Relaxed structures: Ga2Al4N5As

In Ga2Al4N5As, one N atom in 10 (site 2 of 5) was replaced by C, O or S. All runs used one cell of 24 atoms, in which the atoms and the lattice relaxed.

Ga2Al4N5As (Cm), relaxed in r2SCAN+D3(BJ):
{"group": "Cm", "cell": {"a": 17.166, "b": 3.249, "c": 5.247, "beta": 90.44}, "sites": [["Al", "2a", 0.053, 0.5, 0.5122], ["Al", "2a", 0.0902, 0, 0.0191], ["Al", "2a", 0.2988, 0.5, 0.0195], ["Al", "2a", 0.4457, 0, 0.0118], ["As", "2a", 0.2174, 0, 0.87], ["Ga", "2a", 0.2217, 0, 0.4285], ["Ga", "2a", 0.3928, 0.5, 0.5123], ["N", "2a", 0.0471, 0.5, 0.8835], ["N", "2a", 0.1004, 0, 0.3798], ["N", "2a", 0.2866, 0.5, 0.3685], ["N", "2a", 0.3991, 0.5, 0.8932], ["N", "2a", 0.4469, 0, 0.3817]]}

C substituting for N (site 2 of 5) in Ga2Al4N5As (Cm), 1 in 10, relaxed in r2SCAN:
24
Lattice="0.0188 3.182 -5.3425 -0.0183 3.182 5.3425 8.735 -1.5903 -0.0305" pbc="T T T"
N 1.796 3.18 -4.777
Al 7.816 3.188 -2.761
Ga 1.889 3.182 -2.75
Ga 4.908 1.591 -2.24
N 0.944 1.601 -2.038
N 6.991 1.592 -2.028
N 3.725 3.198 -1.983
N 0.943 4.763 -2.038
Al 3.447 -0.02 -0.179
Al 3.444 3.201 -0.175
Al 7.182 4.775 -0.151
Al 0.925 1.587 -0.08
Al 7.196 1.591 -0.132
Al 0.919 4.777 -0.079
N 7.936 -0.004 0.606
N 1.77 3.184 0.568
N 7.932 3.188 0.607
As 4.947 1.59 0.665
As 4.967 4.773 0.758
Ga 1.853 3.182 2.594
Al 7.798 3.178 2.583
Ga 4.921 1.592 3.04
C 6.889 1.592 3.278
N 3.698 3.166 3.355

C substituting for N (site 2 of 5) in Ga2Al4N5As (Cm), 1 in 10, relaxed in PBEsol:
24
Lattice="0.0263 3.1801 -5.3446 -0.0247 3.1801 5.3445 8.7388 -1.588 -0.0418" pbc="T T T"
N 1.801 3.178 -4.773
Ga 1.893 3.18 -2.756
Al 7.82 3.188 -2.777
Ga 4.913 1.589 -2.234
N 0.946 1.6 -2.042
N 6.991 1.593 -2.043
N 3.729 3.196 -1.995
N 0.947 4.761 -2.042
Al 3.448 -0.021 -0.182
Al 3.445 3.2 -0.177
Al 7.193 4.774 -0.168
Al 0.928 1.586 -0.085
Al 7.205 1.592 -0.146
Al 0.922 4.775 -0.084
N 7.941 -0.003 0.597
N 1.768 3.183 0.573
N 7.937 3.188 0.598
As 4.959 1.589 0.668
As 4.982 4.769 0.759
Ga 1.849 3.181 2.59
Al 7.795 3.178 2.568
Ga 4.912 1.591 3.049
C 6.879 1.594 3.262
N 3.694 3.164 3.345

C substituting for N (site 2 of 5) in Ga2Al4N5As (Cm), 1 in 10, relaxed in r2SCAN+D3(BJ):
24
Lattice="0.02 3.1698 -5.3235 -0.0199 3.1698 5.3235 8.7066 -1.5847 -0.0328" pbc="T T T"
N 1.79 3.168 -4.759
Al 7.791 3.175 -2.754
Ga 1.883 3.17 -2.743
Ga 4.897 1.585 -2.229
N 0.94 1.595 -2.031
N 6.968 1.585 -2.023
N 3.713 3.186 -1.979
N 0.94 4.745 -2.031
Al 3.436 -0.02 -0.18
Al 3.432 3.19 -0.175
Al 7.158 4.755 -0.152
Al 0.922 1.581 -0.082
Al 7.172 1.584 -0.133
Al 0.915 4.759 -0.081
N 7.91 -0.005 0.603
N 1.763 3.172 0.566
N 7.906 3.175 0.604
As 4.932 1.585 0.662
As 4.952 4.754 0.756
Ga 1.846 3.17 2.583
Al 7.772 3.165 2.571
Ga 4.903 1.586 3.03
C 6.864 1.585 3.264
N 3.685 3.154 3.339

O substituting for N (site 2 of 5) in Ga2Al4N5As (Cm), 1 in 10, relaxed in r2SCAN:
24
Lattice="0.001 3.2146 -5.0805 -0.0018 3.2144 5.0804 9.4542 -1.6084 0.0076" pbc="T T T"
N 1.921 3.214 -4.54
Ga 1.886 3.212 -2.566
Al 8.66 3.18 -2.538
Ga 4.846 1.609 -2.193
N 0.998 1.596 -1.94
N 7.957 1.606 -1.917
N 3.675 3.208 -1.918
N 1.001 4.832 -1.941
Al 3.705 0.007 -0.064
Al 7.871 1.606 -0.107
Al 3.71 3.207 -0.072
Al 1.026 1.612 -0.046
Al 1.027 4.816 -0.048
Al 7.875 4.82 -0.013
As 5.438 1.607 0.521
N 1.93 3.215 0.537
As 5.446 4.822 0.489
N 8.666 0.011 0.619
N 8.666 3.201 0.619
Ga 1.903 3.216 2.511
Al 8.658 3.246 2.542
Ga 4.799 1.605 2.893
O 8.093 1.605 3.249
N 3.685 3.221 3.169

O substituting for N (site 2 of 5) in Ga2Al4N5As (Cm), 1 in 10, relaxed in PBEsol:
24
Lattice="0.015 3.2147 -5.0771 -0.0162 3.2145 5.077 9.4485 -1.6091 -0.0188" pbc="T T T"
N 1.929 3.214 -4.539
Ga 1.893 3.212 -2.567
Al 8.653 3.179 -2.574
Ga 4.876 1.609 -2.184
N 7.923 1.605 -1.965
N 0.999 1.597 -1.947
N 3.686 3.204 -1.922
N 1.003 4.831 -1.949
Al 3.705 0.009 -0.057
Al 1.026 1.613 -0.051
Al 7.862 1.605 -0.147
Al 3.711 3.205 -0.066
Al 1.028 4.816 -0.053
Al 7.868 4.819 -0.048
As 5.449 1.607 0.534
N 1.925 3.215 0.536
As 5.453 4.822 0.491
N 8.657 0.012 0.58
N 8.658 3.198 0.579
Ga 1.896 3.217 2.507
Al 8.636 3.245 2.502
Ga 4.796 1.605 2.902
O 8.061 1.604 3.205
N 3.683 3.225 3.163

O substituting for N (site 2 of 5) in Ga2Al4N5As (Cm), 1 in 10, relaxed in r2SCAN+D3(BJ):
24
Lattice="0.01 3.2031 -5.0632 -0.0108 3.2028 5.063 9.4011 -1.6027 -0.0092" pbc="T T T"
N 1.92 3.203 -4.528
Ga 1.882 3.201 -2.56
Al 8.606 3.168 -2.554
Ga 4.841 1.603 -2.18
N 0.992 1.591 -1.938
N 7.893 1.6 -1.938
N 3.667 3.195 -1.913
N 0.995 4.814 -1.94
Al 3.69 0.007 -0.062
Al 7.818 1.6 -0.13
Al 3.695 3.196 -0.07
Al 1.021 4.799 -0.051
Al 1.02 1.607 -0.049
Al 7.824 4.803 -0.037
As 5.415 1.601 0.526
N 1.92 3.203 0.532
As 5.421 4.805 0.497
N 8.613 0.011 0.593
N 8.613 3.189 0.592
Ga 1.889 3.205 2.499
Al 8.594 3.234 2.509
Ga 4.783 1.6 2.89
O 8.028 1.599 3.21
N 3.667 3.21 3.157

S substituting for N (site 2 of 5) in Ga2Al4N5As (Cm), 1 in 10, relaxed in r2SCAN:
24
Lattice="0.0127 3.2766 -5.1621 -0.0112 3.2767 5.1622 9.5358 -1.636 -0.0133" pbc="T T T"
N 1.962 3.275 -4.614
Al 8.866 3.148 -2.644
Ga 1.955 3.275 -2.622
Ga 4.838 1.637 -2.19
N 1.08 1.619 -1.976
N 1.079 4.936 -1.978
N 8.159 1.642 -1.94
N 3.717 3.286 -1.931
Al 3.74 -0.007 -0.084
Al 1.07 1.63 -0.067
Al 7.997 1.641 -0.114
Al 3.738 3.283 -0.081
Al 1.066 4.925 -0.069
Al 7.896 4.918 0.208
As 5.461 1.638 0.441
N 1.94 3.279 0.53
N 8.803 -0.008 0.609
N 8.802 3.29 0.61
As 5.407 4.914 0.614
Ga 1.937 3.279 2.518
Al 8.855 3.411 2.519
Ga 4.777 1.64 2.849
S 7.609 1.642 3.136
N 3.704 3.269 3.226

S substituting for N (site 2 of 5) in Ga2Al4N5As (Cm), 1 in 10, relaxed in PBEsol:
24
Lattice="0.0182 3.2735 -5.1479 -0.0178 3.2737 5.1482 9.5506 -1.6362 -0.0244" pbc="T T T"
N 1.965 3.272 -4.599
Al 8.879 3.15 -2.648
Ga 1.96 3.272 -2.614
Ga 4.858 1.637 -2.185
N 1.084 1.617 -1.974
N 8.148 1.637 -1.961
N 1.084 4.931 -1.976
N 3.73 3.281 -1.933
Al 3.743 -0.004 -0.075
Al 1.073 1.628 -0.066
Al 8.011 1.637 -0.126
Al 3.741 3.278 -0.072
Al 1.069 4.919 -0.068
Al 7.911 4.911 0.198
As 5.485 1.637 0.439
N 1.938 3.275 0.53
N 8.818 -0.006 0.589
N 8.816 3.28 0.59
As 5.427 4.91 0.604
Ga 1.94 3.275 2.512
Al 8.861 3.399 2.501
Ga 4.789 1.638 2.845
S 7.582 1.638 3.104
N 3.713 3.268 3.211

S substituting for N (site 2 of 5) in Ga2Al4N5As (Cm), 1 in 10, relaxed in r2SCAN+D3(BJ):
24
Lattice="0.0156 3.2648 -5.1461 -0.0139 3.2642 5.1458 9.4788 -1.6298 -0.0185" pbc="T T T"
N 1.953 3.263 -4.601
Al 8.806 3.139 -2.644
Ga 1.947 3.263 -2.616
Ga 4.832 1.631 -2.179
N 1.072 1.613 -1.971
N 1.072 4.918 -1.973
N 8.092 1.636 -1.947
N 3.706 3.273 -1.927
Al 3.723 -0.007 -0.083
Al 1.063 1.624 -0.068
Al 7.939 1.635 -0.122
Al 3.722 3.272 -0.079
Al 1.06 4.906 -0.07
Al 7.843 4.9 0.204
As 5.434 1.632 0.444
N 1.929 3.267 0.526
N 8.745 -0.005 0.599
N 8.745 3.276 0.599
As 5.379 4.898 0.617
Ga 1.927 3.266 2.508
Al 8.792 3.396 2.503
Ga 4.756 1.633 2.838
S 7.546 1.636 3.12
N 3.691 3.256 3.214
